Relaxed structures: InN

In InN, a fraction x of the In atoms was replaced by Ga. Every composition used one cell of 8 atoms with 4 of these sites, and the atoms and the lattice relaxed.

In3GaN4 (Cm), relaxed in r2SCAN (VASP):
{"group": "Cm", "cell": {"a": 12.696, "b": 3.454, "c": 5.999, "beta": 117.92}, "sites": [["Ga", "2a", 0.0005, 0, 0.3386], ["In", "2a", 0.2436, 0.5, 0.4105], ["In", "2a", 0.2548, 0, 0.9212], ["In", "2a", 0.499, 0, 0.8279], ["N", "2a", 0.1763, 0, 0.5146], ["N", "2a", 0.1887, 0.5, 0.0188], ["N", "2a", 0.4375, 0.5, 0.5838], ["N", "2a", 0.4495, 0, 0.1346]]}

InGaN2 (Cm), relaxed in r2SCAN (VASP):
{"group": "Cm", "cell": {"a": 12.365, "b": 3.357, "c": 5.857, "beta": 117.84}, "sites": [["Ga", "2a", 0.0035, 0.5, 0.8394], ["Ga", "2a", 0.2451, 0, 0.9074], ["In", "2a", 0.2542, 0.5, 0.4234], ["In", "2a", 0.4945, 0.5, 0.3246], ["N", "2a", 0.187, 0.5, 0.0064], ["N", "2a", 0.1884, 0, 0.5399], ["N", "2a", 0.4268, 0, 0.0702], ["N", "2a", 0.4504, 0.5, 0.6387]]}

InGaN2 (Cm), relaxed in LDA (SIESTA):
{"group": "Cm", "cell": {"a": 12.273, "b": 3.329, "c": 5.81, "beta": 117.79}, "sites": [["Ga", "2a", 0.0039, 0.5, 0.8401], ["Ga", "2a", 0.2449, 0, 0.9075], ["In", "2a", 0.2547, 0.5, 0.4237], ["In", "2a", 0.4943, 0.5, 0.324], ["N", "2a", 0.1871, 0.5, 0.0069], ["N", "2a", 0.1881, 0, 0.5395], ["N", "2a", 0.4263, 0, 0.0694], ["N", "2a", 0.4507, 0.5, 0.6391]]}

InGa3N4 (Cm), relaxed in r2SCAN (VASP):
{"group": "Cm", "cell": {"a": 12.08, "b": 3.272, "c": 5.689, "beta": 117.79}, "sites": [["Ga", "2a", 0.0044, 0, 0.6719], ["Ga", "2a", 0.2482, 0.5, 0.0845], ["Ga", "2a", 0.4962, 0, 0.1621], ["In", "2a", 0.2503, 0, 0.581], ["N", "2a", 0.1769, 0.5, 0.3242], ["N", "2a", 0.1877, 0, 0.8726], ["N", "2a", 0.4366, 0.5, 0.2733], ["N", "2a", 0.4496, 0, 0.7805]]}
